Crystal record: ReFe2Si (Fm-3m)

This crystal was modelled from MnFe2Si (Fm-3m) by replacing Mn by Re.

Method
VASP relaxed the cell in PBEsol, with PBE PAW potentials (Si, Fe, Re), a 500 eV cutoff, Gaussian smearing of 0.1 eV. A copy was also relaxed with the machine-learned potential SevenNet-0.

Computing times, on virtual CPUs of a shared server
Method | k-points | One run
PBEsol (VASP) | 11×11×11 | not given
r2SCAN (GPAW) | 11×11×11 | 5.1 min on 2 CPUs
SevenNet-0 | n/a | under 1 s on 1 CPU
One run is the wall time to compute the 4-atom cell from scratch, at fixed geometry with those k-points, plus any analysis of its bands, orbitals and charges, which differs between methods.

The plasma energy is the unscreened one, from the bands' slopes on the Fermi surface, which was sampled on a fine grid of its own, and not on the k-mesh. It is not the plasmon's energy, which is shifted by transitions between bands. Among metals that have been measured, Drude fits to optical data mostly come within 10% of such values for simple and noble metals. They are up to about 40% lower for transition metals and their compounds, and lower still for strongly correlated ones. Spin-orbit coupling can matter with Re: in tests on metals with 5d elements, it lowered the plasma energy by 5% typically and 17% at most. Bulk ReFe2Si was computed with parallel spins. At its relaxed geometry under PBEsol, the lower of two antiparallel starts ends about 75 meV per magnetic atom higher, and no other order was tried.

Properties
Property | PBEsol | SevenNet-0
Formation energy (eV/atom) | −0.116 | −0.290
Spin moment per atom (μB) | 0.65 | n/a
Volume per atom (Å³) | 11.65 | 11.54
Drude plasma energy (mean over directions), in eV | 4.25 | n/a

It has no band gap in PBEsol, and the states at the Fermi level are mainly Fe d and Re d.

Stability
At 0 K, PBEsol finds no imaginary vibration at the zone centre, though SevenNet-0 finds a vibration that is very soft or unstable.

Structure
The crystal is cubic (Fm-3m). Its primitive cell in extended XYZ format, in Å:
4
Lattice="0 2.8563 2.8563 2.8563 0 2.8563 2.8563 2.8563 0" pbc="T T T"
Si 2.856 2.856 2.856
Re 0 0 0
Fe 1.428 1.428 1.428
Fe 4.284 4.284 4.284